Relaxed structures: BaPdSbO6

Films of BaPdSbO6 with (11-20) faces were cut to different thicknesses. Each has the bulk's composition, and bare surfaces. Indices refer to the conventional cell of the ordered crystal (P312). The in-plane lattice was held at the bulk's, and all atoms relaxed.

BaPdSbO6 (P312), relaxed in PBEsol:
{"group": "P312", "cell": {"a": 5.253, "c": 5.769}, "sites": [["Ba", "1a", 0, 0, 0], ["O", "6l", 0.0046, 0.3815, 0.6938], ["Pd", "1d", "1/3", "2/3", 0.5], ["Sb", "1f", "2/3", "1/3", 0.5]]}

The (11-20) surface of BaPdSbO6 (P312), 5.3 Å film, relaxed in PBEsol:
18
Lattice="5.7691 0 0 0 9.099 0 0 0 17.6547" pbc="T T F"
O 4.495 6.54 6.26
O 3.836 2.98 7.224
O 4.544 0.253 7.366
Sb 3.588 7.606 7.473
O 2.039 8.827 7.728
Pd 3.04 1.443 7.805
Ba 5.557 4.721 7.882
O 2.303 6.04 8.009
O 1.443 2.535 8.425
O 4.326 7.084 9.23
O 3.466 1.491 9.646
Ba 0.212 0.171 9.773
O 3.73 4.278 9.926
Pd 2.729 5.993 9.85
Sb 2.181 3.057 10.181
O 1.225 4.802 10.289
O 1.933 7.53 10.431
O 1.274 1.99 11.394

The (11-20) surface of BaPdSbO6 (P312), 5.3 Å film, relaxed in r2SCAN:
18
Lattice="5.8401 0 0 0 9.1003 0 0 0 17.6547" pbc="T T F"
O 4.502 6.549 6.257
O 3.868 2.973 7.203
O 4.579 0.244 7.373
Sb 3.621 7.613 7.475
O 2.075 8.811 7.725
Pd 3.072 1.443 7.803
Ba 5.636 4.715 7.854
O 2.325 6.064 8.019
O 1.475 2.54 8.44
O 4.365 7.09 9.214
O 3.515 1.514 9.636
Ba 0.204 0.165 9.801
O 3.765 4.261 9.93
Pd 2.768 5.993 9.851
Sb 2.219 3.063 10.18
O 1.261 4.794 10.282
O 1.973 7.523 10.452
O 1.338 1.998 11.398

The (11-20) surface of BaPdSbO6 (P312), 7.9 Å film, relaxed in PBEsol:
27
Lattice="5.7691 0 0 0 9.099 0 0 0 20.2814" pbc="T T F"
O 4.238 6.309 6.485
O 3.916 2.803 6.685
O 4.398 0.053 7.097
Pd 3.147 1.446 7.638
Ba 5.747 4.557 7.593
Sb 3.335 7.53 7.566
O 1.959 9.009 7.813
O 1.991 6.239 8.358
O 1.831 2.729 8.5
O 4.092 1.791 9.238
O 4.094 7.431 9.372
O 4.088 4.608 9.578
Ba 0 0.043 10.141
Sb 2.885 3.148 10.141
Pd 2.885 6.09 10.141
O 1.681 4.608 10.704
O 1.675 7.431 10.91
O 1.677 1.791 11.044
O 3.939 2.729 11.782
O 3.778 6.239 11.923
O 3.81 9.009 12.469
Pd 2.622 1.446 12.643
Ba 0.022 4.557 12.689
Sb 2.434 7.53 12.716
O 1.372 0.053 13.185
O 1.854 2.803 13.596
O 1.531 6.309 13.796

The (11-20) surface of BaPdSbO6 (P312), 7.9 Å film, relaxed in r2SCAN:
27
Lattice="5.8401 0 0 0 9.1003 0 0 0 20.2814" pbc="T T F"
O 4.332 6.308 6.49
O 3.818 2.705 6.569
O 4.492 0.047 7.168
Ba 0.005 4.528 7.58
Sb 3.419 7.518 7.553
Pd 3.197 1.425 7.681
O 2.02 8.997 7.698
O 2.046 6.272 8.324
O 1.878 2.745 8.518
O 4.144 1.837 9.245
O 4.122 7.467 9.371
O 4.128 4.622 9.566
Ba 0 0.048 10.141
Sb 2.92 3.195 10.141
Pd 2.92 6.12 10.141
O 1.712 4.622 10.715
O 1.718 7.467 10.91
O 1.696 1.837 11.037
O 3.962 2.745 11.764
O 3.794 6.272 11.958
Pd 2.643 1.425 12.6
O 3.82 8.997 12.583
Ba 5.835 4.528 12.702
Sb 2.421 7.518 12.729
O 1.348 0.047 13.113
O 2.023 2.705 13.712
O 1.508 6.308 13.792

The (11-20) surface of BaPdSbO6 (P312), 10.5 Å film, relaxed in PBEsol:
36
Lattice="5.7691 0 0 0 9.099 0 0 0 22.9081" pbc="T T F"
O 4.24 6.259 6.521
O 3.914 2.725 6.646
O 4.525 0.032 7.261
Sb 3.38 7.51 7.588
Pd 3.225 1.437 7.709
Ba 5.749 4.537 7.738
O 2.028 9.038 7.657
O 1.866 6.408 8.383
O 1.806 2.621 8.518
O 4.146 1.874 9.285
O 3.856 4.585 9.429
O 4.083 7.399 9.408
Ba 0.216 0.023 9.867
Pd 2.798 6.091 10.142
Sb 2.771 3.118 10.216
O 1.549 4.611 10.694
O 1.919 1.562 11.102
O 1.813 7.51 11.101
O 3.956 2.96 11.807
O 3.851 6.112 11.806
O 4.22 0.062 12.215
Sb 2.998 7.668 12.693
Pd 2.972 1.541 12.766
Ba 5.553 4.573 13.041
O 1.913 0.036 13.48
O 1.686 2.85 13.5
O 1.623 6.423 13.623
O 3.963 7.171 14.39
O 3.903 1.858 14.525
Pd 2.544 5.987 15.2
Ba 0.02 9.087 15.17
Sb 2.389 2.96 15.32
O 3.741 4.488 15.251
O 1.244 4.581 15.647
O 1.855 7.275 16.262
O 1.529 1.71 16.387
